Na2PbCl4 (Cmmm)

Na2PbCl4 was built from Na2PbI4 (Cmmm) by replacing I by Cl.

How was it computed?
We optimised the atoms and lattice with plane-wave r2SCAN in our DFT code, keeping the symmetry. We then ran the hybrid HSE06 (VASP) on the result. For comparison we relaxed it with PBEsol (our DFT code).

Computing times, on virtual CPUs of a shared AMD EPYC server
Method | k-points | One run
r2SCAN (our DFT code) | 4×4×7 | 41 s on 1 CPU
PBEsol (our DFT code) | 4×4×7 | 21 s on 1 CPU
DD-RSH-CAM (VASP) | 2×2×4 | not given
HSE06 (VASP) | 2×2×4 | not given
One run is the wall time to compute the 7-atom cell from scratch, at fixed geometry with those k-points, plus any analysis of its bands, orbitals and charges, which differs between methods. One run of DD-RSH-CAM (VASP) leaves out the run for its permittivity.

Spin-orbit coupling is left out of the properties listed below, though the crystal holds Pb.

What does the calculation predict?
Band gap (eV): r2SCAN gives 4.10, HSE06 gives 4.64, PBEsol gives 3.54
Formation energy (eV/atom): r2SCAN gives −1.754, PBEsol gives −1.543
Volume per atom (Å³): r2SCAN gives 27.33, PBEsol gives 27.10
Mean static permittivity: r2SCAN gives 9.1, PBEsol gives 9.3
Bulk modulus (GPa): PBEsol gives 14
Harmonic-mean hole mass (m_e): r2SCAN gives 1.74, PBEsol gives 1.74

In r2SCAN the gap is indirect; the valence edge is mainly Cl p and Pb s; the conduction edge is mainly Pb p. The hybrid DD-RSH-CAM in the program VASP disagrees on the band gap, giving 6.13 eV.

What is known of its stability?
At 0 K, r2SCAN finds no imaginary vibration at the zone centre.

Where are the atoms?
The crystal is orthorhombic (Cmmm). Its primitive cell in POSCAR format:
Na2PbCl4
1.0
-7.0274 0.0885 0
2.4681 -6.5803 0
0 0 4.1574
Na Cl Pb
2 4 1
Direct
0 0.5 0
0.5 0 0
0.2485 0.2485 0
0.7515 0.7515 0
0.7475 0.2525 0.5
0.2525 0.7475 0.5
0.5 0.5 0.5

Na has 6 Cl at 2.87 to 2.90 Å; Pb has 6 Cl at 2.87 to 2.88 Å.